Ti6AlSnC2 (Fm-3m)

Ti6AlSnC2 was modelled from Ti3AlC (Pm-3m) by replacing 50% of the Al by Sn in an ordered pattern.

Method
Our DFT code relaxed the cell in r2SCAN, with our DFT code's soft PAW datasets, plane waves to 500 eV, Gaussian smearing of 0.1 eV. A copy was also relaxed with the hybrid HSE06 (our DFT code) and PBEsol (our DFT code).

Computing times, on virtual CPUs of a shared AMD EPYC server
Method | k-points | One run
r2SCAN (our DFT code) | 7×7×7 | 28 s on 1 CPU
r2SCAN (VASP) | 7×7×7 | not given
PBEsol (our DFT code) | 7×7×7 | 19 s on 1 CPU
SCAN (GPAW) | 7×7×7 | not given
r2SCAN-L (VASP) | 7×7×7 | not given
HSE06 (our DFT code) | 7×7×7 | 1.7 min on 8 CPUs
RPA@r2SCAN (VASP) | n/a | not given
One run is the wall time to compute the 10-atom cell from scratch, at fixed geometry with those k-points, plus any analysis of its bands, orbitals and charges, which differs between methods. The RPA's time for a cell covers about twenty starts of its program, on the primitive cell and several k-meshes, which count as one run.

The formation energy's elemental references include diamond-cubic C. HSE06 tends to make a metal's bands too wide and its moments too large, so a GGA is often nearer to measurement. The density of states is a broadened average over interpolated bands, and can be 20% or more from the value at the Fermi level itself.

Properties
Property | Method and value
Formation energy (eV/atom) | r2SCAN gives −0.693, HSE06 gives −0.678, PBEsol gives −0.667
Volume per atom (Å³) | r2SCAN gives 14.80, HSE06 gives 14.56, PBEsol gives 14.48
Bulk modulus (GPa) | r2SCAN gives 161, HSE06 gives 170, PBEsol gives 163
Density of states within 0.4 eV of E_F (states/eV per atom) | r2SCAN gives 0.85, HSE06 gives 0.54, PBEsol gives 0.86
Shear modulus (GPa) | r2SCAN gives 76, HSE06 gives 88, PBEsol gives 82
Debye temperature from elasticity (K) | r2SCAN gives 522, HSE06 gives 559, PBEsol gives 540

It has no band gap in r2SCAN, and the states at the Fermi level are mainly Ti d. It has none in HSE06 either.

Stability
At 0 K, PBEsol finds no imaginary vibration at the zone centre, though the machine-learned potential MACE-MPA-0 finds it unstable, with imaginary vibration in a supercell of 80 atoms (down to 36i cm⁻¹). Its r2SCAN energy of mixing from Ti3AlC and Ti3SnC in the Pm-3m structure is −5 meV/atom. The RPA's numerical error is about 5 meV per atom in a crystal with a clear gap and 15 in one without, or at times three times that, so it doesn't resolve smaller differences. In RPA@r2SCAN (VASP), at the r2SCAN geometry, this crystal's formation energy from the elements is −0.628 eV/atom, and its energy of mixing from Ti3AlC and Ti3SnC in the Pm-3m structure is −3.4 meV/atom.

Structure
Cubic, Fm-3m (No. 225), with a = 8.396 Å
C 8c (1/4, 1/4, 1/4)
Sn 4a (0, 0, 0)
Al 4b (0, 0, 1/2)
Ti 24d (0, 1/4, 1/4)